Orthorhombic Sr3Ca3Nb2O8 from first principles

Sr3Ca3Nb2O8 was built from Ca3VO4 (Pm-3m; itself made from Mg3VO4 by substitution) by replacing V by Nb, then replacing 50% of the Ca by Sr in an ordered pattern.

Method
The DFT code relaxed the cell in PBEsol, with the DFT code's soft PAW datasets, plane waves to 420 eV, Gaussian smearing of 0.1 eV. A copy was also relaxed with the machine-learned potential SevenNet-l3i5 and r2SCAN.

Computing times, on virtual CPUs of a shared Intel Xeon (Granite Rapids) server
Method | k-points | One run
PBEsol | 7×7×7 | 71 s on 1 CPU
r2SCAN | 7×7×7 | 2.4 min on 2 CPUs
SevenNet-l3i5 | n/a | under 1 s on 1 CPU
One run is the wall time to compute the 16-atom cell from scratch, at fixed geometry with those k-points, plus any analysis of its bands, orbitals and charges, which differs between methods.

The density of states is a broadened average over interpolated bands, and can be 20% or more from the value at the Fermi level itself. The orbitals' densities at the program's own Fermi level add up to more than the PBEsol density of states. Two such values in three are over 10% too low, and some by half.

Structure
The crystal is orthorhombic (Fmmm). Its primitive cell in POSCAR format:
Sr3Ca3Nb2O8
1.0
0 -4.7663 4.7777
4.7725 4.7663 0
0 4.7663 4.7777
O Sr Ca Nb
8 3 3 2
Direct
0.25 0.5 0.75
0.75 0.5 0.25
0.2566 0.5133 0.2434
0.7434 0.4867 0.7566
0.2566 0 0.2434
0.7434 0 0.7566
0.7428 0 0.2428
0.2572 0 0.7572
0 0 0.5
0 0.5 0
0.5 0.5 0.5
0.5 0 0
0.5 0.5 0
0 0.5 0.5
0 0 0
0.5 0 0.5

Properties
Property | PBEsol | SevenNet-l3i5 | r2SCAN
Formation energy (eV/atom) | −2.358 | −2.190 | −2.479
Volume per atom (Å³) | 13.59 | 14.51 | 13.95
Density of states within 0.4 eV of E_F (states/eV per atom) | 0.43 | n/a | 0.46

It has no band gap in PBEsol, and the states at the Fermi level are mainly Nb d.

Stability
At 0 K, PBEsol finds a vibration that is very soft or unstable. Its PBEsol energy of mixing from Ca3NbO4 and Sr3NbO4 in the Pm-3m structure is +29 meV/atom.